Sn3Si2C (I-4m2)

This crystal was derived from Ge3Si2C (I-4m2; itself made from Ge by substitution) by replacing Ge by Sn.

Structure relaxed by LDA in a DFT program. Relaxed separately: the machine-learned potential SevenNet-l3i5 and r2SCAN.

Computing times, on virtual CPUs of a shared Intel Xeon (Granite Rapids) server
Method | k-points | One run
LDA | 10×10×10 | 1.8 min on 1 CPU
r2SCAN | 10×10×10 | 2.8 min on 1 CPU
SevenNet-l3i5 | n/a | under 1 s on 1 CPU
One run is the wall time to compute the 6-atom cell from scratch, at fixed geometry with those k-points, plus any analysis of its bands, orbitals and charges, which differs between methods.

The density of states is a broadened average over interpolated bands, and can be 20% or more from the value at the Fermi level itself. The formation energy's elemental references include diamond-cubic C. The hardness isn't simulated, but is estimated as 0.151 times the shear modulus, by Teter's empirical rule. In tests on known covalent crystals, that was typically within 20% of the measured hardness, and at times 50% off. It leaves out the hardening of real samples by alloying, dopants and other defects.

Property | LDA | SevenNet-l3i5 | r2SCAN
Formation energy (eV/atom) | 0.535 | 0.523 | n/a
Volume per atom (Å³) | 22.42 | 23.36 | 23.22
Bulk modulus (GPa) | 79 | 63 | n/a
Vickers hardness estimate (GPa) | 6.3 | 3.8 | n/a
Density of states at E_F (states/eV per atom) | 0.09 | n/a | 0.05
Shear modulus (GPa) | 42 | 25 | n/a
Debye temperature from elasticity (K) | 333 | 260 | n/a
Highest phonon at Γ (cm⁻¹) | 470 | 427 | n/a

It has no band gap in LDA, and the states at the Fermi level are mainly Si p and Sn p.

At 0 K, LDA finds no imaginary vibration at the zone centre. In LDA it is unstable against its elements.

The crystal is tetragonal (I-4m2). Its primitive cell in extended XYZ format, in Å:
6
Lattice="0 -3.9776 0 -3.9776 0 0 1.9888 -1.9888 -8.5034" pbc="T T T"
C 0 0 0
Si -1.989 -1.989 -2.699
Si 0 -3.978 -5.804
Sn 0 -1.989 -1.135
Sn -1.989 -3.978 -4.252
Sn 0 -1.989 -7.368